Relaxed structures: TiWCSi

Biaxial strain was applied to TiWCSi in the (0001) plane. Positive strain is tensile. The atoms and the rest of the lattice relaxed, so that the only stress is the imposed one.

TiWCSi (R3m), -2.4% biaxial strain in the (0001) plane, relaxed in r2SCAN (VASP):
{"group": "R3m", "cell": {"a": 3.001, "c": 19.715}, "sites": [["C", "3a", 0, 0, 0.2508], ["Si", "3a", 0, 0, 0.7509], ["Ti", "3a", 0, 0, 0.9755], ["W", "3a", 0, 0, 0.5228]]}

TiWCSi (R3m), -2.4% biaxial strain in the (0001) plane, relaxed in PBEsol (VASP):
{"group": "R3m", "cell": {"a": 2.959, "c": 19.838}, "sites": [["C", "3a", 0, 0, 0.2511], ["Si", "3a", 0, 0, 0.75], ["Ti", "3a", 0, 0, 0.9757], ["W", "3a", 0, 0, 0.5232]]}

TiWCSi (R3m), -1.2% biaxial strain in the (0001) plane, relaxed in r2SCAN (VASP):
{"group": "R3m", "cell": {"a": 3.037, "c": 19.43}, "sites": [["C", "3a", 0, 0, 0.7497], ["Si", "3a", 0, 0, 0.2482], ["Ti", "3a", 0, 0, 0.0248], ["W", "3a", 0, 0, 0.4774]]}

TiWCSi (R3m), -1.2% biaxial strain in the (0001) plane, relaxed in PBEsol (VASP):
{"group": "R3m", "cell": {"a": 2.995, "c": 19.589}, "sites": [["C", "3a", 0, 0, 0.7492], ["Si", "3a", 0, 0, 0.2493], ["Ti", "3a", 0, 0, 0.0247], ["W", "3a", 0, 0, 0.4768]]}

TiWCSi (R3m), +1.2% biaxial strain in the (0001) plane, relaxed in r2SCAN (VASP):
{"group": "R3m", "cell": {"a": 3.111, "c": 18.907}, "sites": [["C", "3a", 0, 0, 0.7504], ["Si", "3a", 0, 0, 0.2469], ["Ti", "3a", 0, 0, 0.0251], ["W", "3a", 0, 0, 0.4776]]}

TiWCSi (R3m), +1.2% biaxial strain in the (0001) plane, relaxed in PBEsol (VASP):
{"group": "R3m", "cell": {"a": 3.068, "c": 19.064}, "sites": [["C", "3a", 0, 0, 0.7499], ["Si", "3a", 0, 0, 0.248], ["Ti", "3a", 0, 0, 0.0251], ["W", "3a", 0, 0, 0.477]]}

TiWCSi (R3m), +2.4% biaxial strain in the (0001) plane, relaxed in r2SCAN (VASP):
{"group": "R3m", "cell": {"a": 3.148, "c": 18.651}, "sites": [["C", "3a", 0, 0, 0.2492], ["Si", "3a", 0, 0, 0.7536], ["Ti", "3a", 0, 0, 0.9748], ["W", "3a", 0, 0, 0.5223]]}

TiWCSi (R3m), +2.4% biaxial strain in the (0001) plane, relaxed in PBEsol (VASP):
{"group": "R3m", "cell": {"a": 3.105, "c": 18.817}, "sites": [["C", "3a", 0, 0, 0.7503], ["Si", "3a", 0, 0, 0.2475], ["Ti", "3a", 0, 0, 0.0252], ["W", "3a", 0, 0, 0.4771]]}

TiWCSi (R3m), +2.4% biaxial strain in the (0001) plane, other dimensions held, relaxed in r2SCAN (VASP):
{"group": "R3m", "cell": {"a": 3.148, "c": 19.159}, "sites": [["C", "3a", 0, 0, 0.2491], ["Si", "3a", 0, 0, 0.7541], ["Ti", "3a", 0, 0, 0.9736], ["W", "3a", 0, 0, 0.5232]]}

TiWCSi (R3m), +2.4% biaxial strain in the (0001) plane, other dimensions held, relaxed in PBEsol (VASP):
{"group": "R3m", "cell": {"a": 3.105, "c": 19.325}, "sites": [["C", "3a", 0, 0, 0.7504], ["Si", "3a", 0, 0, 0.2471], ["Ti", "3a", 0, 0, 0.0262], ["W", "3a", 0, 0, 0.4762]]}
